Crystal record: YHfAl6 (P-6m2)

YHfAl6 was built from YScAl6 (P-6m2) by replacing Sc by Hf.

How was it computed?
The geometry is from r2SCAN (our DFT code, 500 eV cutoff) under symmetry constraints. Values from PBEsol (our DFT code) follow a separate relaxation.

Computing times, on virtual CPUs of a shared AMD EPYC server
Method | k-points | One run
r2SCAN (our DFT code) | 7×7×8 | 43 s on 1 CPU
PBEsol (our DFT code) | 7×7×8 | 23 s on 1 CPU
MGGAC (VASP) | 7×7×8 | not given
r2SCAN+SOC (our DFT code) | 7×7×8 | 70 s on 1 CPU
HSE06 (our DFT code) | 6×6×7 | 59 s on 4 CPUs
HISS+SOC (our DFT code) | 6×6×7 | 5.9 min on 12 CPUs
One run is the wall time to compute the 8-atom cell from scratch, at fixed geometry with those k-points, plus any analysis of its bands, orbitals and charges, which differs between methods.

The resistivity is only the part that phonons cause in a perfect, ordered crystal, by the Boltzmann equation with harmonic phonons and no thermal expansion. In tests, half of 74 compounds measured 1.1 to 2 times r2SCAN's value, or 1.2 to 2.1 times PBEsol's, in part from their defects. A quarter measured more, carbides often several times as much, and a few about a third less than was computed. Spin-orbit coupling is left out, and can matter with Hf: in tests with Ta, W, Re, Ir and Pt, leaving it out put the resistivity 4 to 36% low. The mean over directions is the inverse of the mean conductivity, and is near a polycrystal's value.

Where are the atoms?
The crystal is hexagonal, P-6m2 (No. 187), with a = 6.041 Å, c = 4.562 Å. Its sites are Al 3j (0.1792, 0.3583, 0), 3k (0.0366, 0.5183, 1/2); Hf 1b (0, 0, 1/2); Y 1e (2/3, 1/3, 0).

What is known of its stability?
At 0 K, r2SCAN finds an imaginary vibration in a supercell of 432 atoms, which may only come from too few k-points, though PBEsol finds no imaginary vibration in a supercell of 96 atoms.

What does the calculation predict?
Property | Method and value
Formation energy (eV/atom) | r2SCAN gives −0.393, PBEsol gives −0.373
Volume per atom (Å³) | r2SCAN gives 18.02, PBEsol gives 17.81
Resistivity from phonons at 300 K (mean over directions), in μΩ cm | PBEsol gives 64.5
Bulk modulus (GPa) | PBEsol gives 93

It has no band gap in r2SCAN. It has none in HSE06 or HISS+SOC either.